Relaxed structures: MnO

In strained MnO, one O atom in 16 was replaced by N or F. All runs used one cell of 32 atoms, in which the atoms and the lattice normal to the strained plane relaxed.

MnO (R-3m), under +4.5% of biaxial strain in the (0001) plane, spin-polarized, relaxed in PBE:
{"group": "R-3m", "cell": {"a": 3.327, "c": 7.107}, "sites": [["Mn", "3a", 0, 0, 0], ["O", "3b", 0, 0, 0.5]]}

N substituting for O in MnO (R-3m), under +4.5% of biaxial strain in the (0001) plane, 1 in 16, spin-polarized, relaxed in PBE:
{"group": "R3m", "cell": {"a": 6.653, "c": 28.235}, "sites": [["Mn", "3a", 0, 0, 0.2523], ["Mn", "3a", 0, 0, 0.4985], ["Mn", "3a", 0, 0, 0.7515], ["Mn", "3a", 0, 0, 0.9977], ["Mn", "9b", 0.0001, 0.5, 0.749], ["Mn", "9b", 0.0171, 0.5086, 0.2514], ["Mn", "9b", 0.1667, 0.3335, 0.8343], ["Mn", "9b", 0.1754, 0.3507, 0.332], ["N", "3a", 0, 0, 0.625], ["O", "3a", 0, 0, 0.125], ["O", "3a", 0, 0, 0.3735], ["O", "3a", 0, 0, 0.8765], ["O", "9b", 0, 0.5, 0.125], ["O", "9b", 0.0007, 0.5003, 0.8746], ["O", "9b", 0.1667, 0.3333, 0.9583], ["O", "9b", 0.167, 0.3339, 0.7087]]}

F substituting for O in MnO (R-3m), under +4.5% of biaxial strain in the (0001) plane, 1 in 16, spin-polarized, relaxed in PBE:
{"group": "R-3m", "cell": {"a": 6.653, "c": 28.658}, "sites": [["F", "3b", 0, 0, 0.5], ["Mn", "6c", 0, 0, 0.1246], ["Mn", "6c", 0, 0, 0.3755], ["Mn", "18h", 0.0016, 0.5008, 0.6259], ["Mn", "18h", 0.0166, 0.5083, 0.8775], ["O", "3a", 0, 0, 0], ["O", "6c", 0, 0, 0.2516], ["O", "9d", 0, 0.5, 0.5], ["O", "9e", 0, 0.5, 0], ["O", "18h", 0.0037, 0.5019, 0.249]]}
